Monoclinic C8H8BrNS2 from first principles

This crystal was derived from C8H8BrNO2 (P21) by replacing O by S.

Structure relaxed by rVV10 in a DFT program. Also run on that structure: the hybrid HSE06+D3(BJ).

Computing times, on virtual CPUs of a shared AMD EPYC server
Method | k-points | One run
rVV10 | 8×4×3 | 1.8 min on 2 CPUs
r2SCAN+D3(BJ) | 8×4×3 | 99 s on 2 CPUs
HSE06+D3(BJ) | 8×4×3 | 2.5 min on 8 CPUs
One run is the wall time to compute the 40-atom cell from scratch, at fixed geometry with those k-points, plus any analysis of its bands, orbitals and charges, which differs between methods.

An atom moved by 1.4 Å as the cell relaxed, so its bonds may not be those that it was built with. The formation energy's elemental references include the Br2 molecule, diamond-cubic C and the S8 molecule.

data_C8H8BrNS2
_symmetry_space_group_name_H-M 'P21'
_symmetry_Int_Tables_number 4
_cell_length_a 3.904
_cell_length_b 9.573
_cell_length_c 12.757
_cell_angle_alpha 90
_cell_angle_beta 90.88
_cell_angle_gamma 90
loop_
_atom_site_label
_atom_site_fract_x
_atom_site_fract_y
_atom_site_fract_z
H1 0.1791 0.4251 0.4825
H2 0.2891 0.0519 0.462
H3 0.138 0.2614 0.5443
H4 0.4292 0.9205 0.3019
H5 0.4055 0.3036 0.1253
H6 0.2058 0.23 0.7883
H7 0.1795 0.2134 0.9285
H8 0.2002 0.7458 0.1485
C1 0.2632 0.2543 0.3876
C2 0.3076 0.1068 0.3874
C3 0.3903 0.0332 0.2979
C4 0.429 0.1068 0.2036
C5 0.3693 0.2485 0.1988
C6 0.2784 0.3267 0.2888
C7 0.1939 0.4745 0.2746
C8 0.0492 0.1934 0.8534
N1 0.2049 0.3192 0.4806
S1 0.2665 0.6019 0.3626
S2 0.0045 0.0061 0.8475
Br1 0.5865 0.0155 0.0787

Method | Band gap (eV) | Formation energy (eV/atom) | Volume per atom (Å³) | Harmonic-mean electron mass (m_e)
rVV10 | 1.42 | −0.097 | 11.92 | 2.190
HSE06+D3(BJ) | 2.28 | n/a | n/a | 2.259

In rVV10 the gap is indirect; the valence edge is mainly C p and N p; the conduction edge is mainly C p and S p.